Computed properties of MoW3Ir2Cu2 (C222)

MoW3Ir2Cu2 was derived from W2IrCo (I4/mmm) by replacing Co by Cu, then replacing 25% of the W by Mo in an ordered pattern.

Our DFT code relaxed the cell in r2SCAN, with our DFT code's soft PAW datasets, plane waves to 500 eV, Gaussian smearing of 0.1 eV. A copy was also relaxed with the hybrid HSE06 (our DFT code), PBEsol (our DFT code) and the machine-learned potential MACE-MPA-0.

Computing times, on virtual CPUs of a shared AMD EPYC server
Method | k-points | One run
r2SCAN (our DFT code) | 9×9×8 | 2.6 min on 1 CPU
PBEsol (our DFT code) | 9×9×8 | 96 s on 1 CPU
TM (VASP) | 9×9×8 | not given
r2SCAN+SOC (our DFT code) | 9×9×8 | 1.9 min on 4 CPUs
HSE06 (our DFT code) | 7×7×7 | 72 s on 8 CPUs
MACE-MPA-0 | n/a | under 1 s on 1 CPU
One run is the wall time to compute the 8-atom cell from scratch, at fixed geometry with those k-points, plus any analysis of its bands, orbitals and charges, which differs between methods.

HSE06 tends to make a metal's bands too wide and its moments too large, so a GGA is often nearer to measurement. The density of states is a broadened average over interpolated bands, and can be 20% or more from the value at the Fermi level itself.

The crystal is orthorhombic (C222). Its primitive cell in POSCAR format:
MoW3Ir2Cu2
1.0
-1.8697 1.8697 -4.0918
1.8697 -1.8697 -4.0918
-3.7443 -3.7443 0
Cu Mo W Ir
2 1 3 2
Direct
0 0 0.999
0.5 0.5 0.501
0 0.5 0.75
0.5 0 0.25
0.5 0 0.75
0 0.5 0.25
0.5 0.5 0.0013
0 0 0.4987

Property | r2SCAN | HSE06 | PBEsol | MACE-MPA-0
Formation energy (eV/atom) | 0.133 | 0.193 | 0.112 | 0.066
Volume per atom (Å³) | 14.32 | 14.23 | 14.14 | 14.53
Bulk modulus (GPa) | n/a | n/a | 295 | 314
Density of states within 0.4 eV of E_F (states/eV per atom) | 0.89 | 0.66 | 0.92 | n/a
Shear modulus (GPa) | n/a | n/a | 85 | 104
Debye temperature from elasticity (K) | n/a | n/a | 310 | 344

It has no band gap in r2SCAN, and the states at the Fermi level are mainly W d and Ir d. It has none in HSE06 either.

At 0 K, r2SCAN finds no imaginary vibration at the zone centre, though HSE06 finds it unstable, with imaginary vibration at the zone centre (down to 52i cm⁻¹). In r2SCAN it is unstable against its elements.